Relaxed structures: Pu2Ni2Sn

The amount of Co in Pu2Ni2Sn was varied, by putting it in place of one Ni atom in cells of 20 and 10 atoms. In each cell the atoms and the lattice relaxed.

Pu2Ni2Sn (P4/mbm), spin-polarized, not the ground state, relaxed in HSE06 (doubtful: it relaxed to a cell whose proportions differ from the given one's by over 8%):
{"group": "P4/mbm", "cell": {"a": 7.437, "c": 3.706}, "sites": [["Ni", "4g", 0.1209, 0.6209, 0], ["Pu", "4h", 0.178, 0.322, 0.5], ["Sn", "2a", 0, 0, 0]]}

Co substituting for Ni in Pu2Ni2Sn (P4/mbm), 12.5% Co, spin-polarized, not the ground state, relaxed in PBEsol (doubtful):
{"group": "Imm2", "cell": {"a": 7.566, "b": 9.96, "c": 9.918}, "sites": [["Co", "2b", 0, 0.5, 0.6213], ["Ni", "2a", 0, 0, 0.1263], ["Ni", "2a", 0, 0, 0.3744], ["Ni", "2b", 0, 0.5, 0.8761], ["Ni", "4d", 0, 0.1232, 0.7524], ["Ni", "4d", 0, 0.3749, 0.2497], ["Pu", "4c", 0.2458, 0.5, 0.4272], ["Pu", "4c", 0.2497, 0.5, 0.0769], ["Pu", "8e", 0.2476, 0.3267, 0.7481], ["Sn", "4d", 0, 0.2482, 0.4988], ["Sn", "4d", 0, 0.2497, 0.9996]]}

Co substituting for Ni in Pu2Ni2Sn (P4/mbm), 25% Co, spin-polarized, not the ground state, relaxed in PBEsol (doubtful):
10
Lattice="0 0 3.7551 7.0397 -0.0294 0 -0.0294 7.0397 0" pbc="T T T"
Sn -0.001 0.021 0
Ni 2.629 0.846 0
Ni 6.142 2.608 0
Sn 3.526 3.504 0
Co 0.885 4.419 0
Ni 4.351 6.134 0
Pu 4.723 1.189 1.878
Pu 1.227 2.328 1.878
Pu 5.834 4.732 1.878
Pu 2.231 5.765 1.878
